ScInSe2 (P-3m1)

ScInSe2 was built from ScTe (P63/mmc) by making a 1 + 1 superlattice of Sc and In (0001) planes, then replacing Te by Se.

Method
VASP relaxed the cell in r2SCAN, with PBE PAW potentials (Sc_sv, Se, In_d), a 450 eV cutoff, Gaussian smearing of 0.1 eV. A copy was also relaxed with PBEsol (VASP), the machine-learned potential PET-MAD-S 1.6 and LDA (GPAW).

Computing times, on virtual CPUs of a shared Intel Xeon server
Method | k-points | One run
r2SCAN (VASP) | 11×11×5 | not given
r2SCAN (GPAW) | 11×11×5 | 3.9 min on 4 CPUs
PBEsol (VASP) | 11×11×5 | not given
LDA (GPAW) | 11×11×5 | 2.5 min on 2 CPUs
SCAN (VASP) | 11×11×5 | not given
HSE06 (VASP) | 10×10×6 | not given
PET-MAD-S 1.6 | n/a | under 1 s on 1 CPU
One run is the wall time to compute the 4-atom cell from scratch, at fixed geometry with those k-points, plus any analysis of its bands, orbitals and charges, which differs between methods. HSE06 (VASP) takes its exact exchange from every second k-point along each axis.

Structure
The crystal is trigonal (P-3m1). Its primitive cell in POSCAR format:
ScInSe2
1.0
3.9113 0 0
-1.9557 3.3873 0
0 0 7.8436
In Sc Se
1 1 2
Direct
0 0 0
0 0 0.5
0.3333 0.6667 0.305
0.6667 0.3333 0.695

Stability
At 0 K, PBEsol finds no imaginary vibration at the zone centre, though PET-MAD-S 1.6 finds it unstable, with imaginary vibration at the zone centre (down to 25i cm⁻¹).

Properties
Property | Method and value
Formation energy (eV/atom) | r2SCAN gives −1.339, PBEsol gives −1.150, PET-MAD-S 1.6 gives −1.344, LDA gives −1.163
Volume per atom (Å³) | r2SCAN gives 25.98, PBEsol gives 24.62, PET-MAD-S 1.6 gives 26.06, LDA gives 23.64
Bulk modulus (GPa) | r2SCAN gives 44, PBEsol gives 46, PET-MAD-S 1.6 gives 38
Shear modulus (GPa) | r2SCAN gives 21, PBEsol gives 22, PET-MAD-S 1.6 gives 21
Debye temperature from elasticity (K) | r2SCAN gives 230, PBEsol gives 231, PET-MAD-S 1.6 gives 225
Highest TO phonon at Γ (cm⁻¹) | PBEsol gives 274, PET-MAD-S 1.6 gives 269, LDA gives 279

It has no band gap in r2SCAN. It has none in HSE06 either.